Computed properties of ScIrRu2 (P4/mmm)

ScIrRu2 was derived from HfIrRh2 (P4/mmm) by replacing Hf by Sc, then replacing Rh by Ru.

Method
Structure relaxed by r2SCAN in our DFT code. Also run on that structure: the hybrid HSE06 (our DFT code) and PBEsol+SOC (VASP). Relaxed separately: PBEsol (our DFT code).

Computing times, on virtual CPUs of a shared AMD EPYC server
Method | k-points | One run
r2SCAN (our DFT code) | 9×9×9 | 28 s on 1 CPU
r2SCAN (VASP) | 9×9×9 | not given
PBEsol (our DFT code) | 9×9×9 | 22 s on 1 CPU
PBEsol+SOC (VASP) | 9×9×9 | not given
v2-sregTM (VASP) | 9×9×9 | not given
LAK (VASP) | 9×9×9 | not given
HSE06 (our DFT code) | 7×7×7 | 86 s on 2 CPUs
HSEsol (our DFT code) | 7×7×7 | 87 s on 2 CPUs
RPA@r2SCAN (VASP) | n/a | not given
One run is the wall time to compute the 4-atom cell from scratch, at fixed geometry with those k-points, plus any analysis of its bands, orbitals and charges, which differs between methods. The RPA's time for a cell covers about twenty starts of its program, on the primitive cell and several k-meshes, which count as one run.

A machine-learned potential finds that this structure, once disturbed, distorts and gains at least 8 meV per atom. The Fermi velocity is from interpolated bands, which at times puts it 10 to 20% too low. HSE06 tends to make a metal's bands too wide and its moments too large, so a GGA is often nearer to measurement. The density of states is a broadened average over interpolated bands, and can be 20% or more from the value at the Fermi level itself.

Properties
Property | Method and value
Formation energy (eV/atom) | r2SCAN gives −0.277, PBEsol gives −0.223
Volume per atom (Å³) | r2SCAN gives 14.90, PBEsol gives 14.63
Bulk modulus (GPa) | PBEsol gives 241
Density of states at E_F (states/eV per atom) | r2SCAN gives 1.06, HSE06 gives 0.75, PBEsol gives 1.17, PBEsol+SOC gives 1.23
Shear modulus (GPa) | PBEsol gives 95
Debye temperature from elasticity (K) | PBEsol gives 377
Highest phonon at Γ (cm⁻¹) | PBEsol gives 273
Mean Fermi velocity (10⁵ m/s) | r2SCAN gives 4.3, HSE06 gives 5.5, PBEsol gives 4.0

It has no band gap in r2SCAN, and the states at the Fermi level are mainly Ru d. It has none in HSE06 or HSEsol either.

Stability
At 0 K, PBEsol finds no imaginary vibration at the zone centre, though the machine-learned potential MACE-MPA-0 finds it unstable, with imaginary vibration in a supercell of 32 atoms (down to 92i cm⁻¹). The RPA's numerical error is about 5 meV per atom in a crystal with a clear gap and 15 in one without, or at times three times that, so it doesn't resolve smaller differences. In RPA@r2SCAN (VASP), at the r2SCAN geometry, this crystal's formation energy from the elements is −0.255 eV/atom.

Structure
The crystal is tetragonal (P4/mmm). Its primitive cell in POSCAR format:
ScIrRu2
1.0
3.8802 0 0
0 3.8802 0
0 0 3.9592
Ru Sc Ir
2 1 1
Direct
0 0.5 0.5
0.5 0 0.5
0 0 0
0.5 0.5 0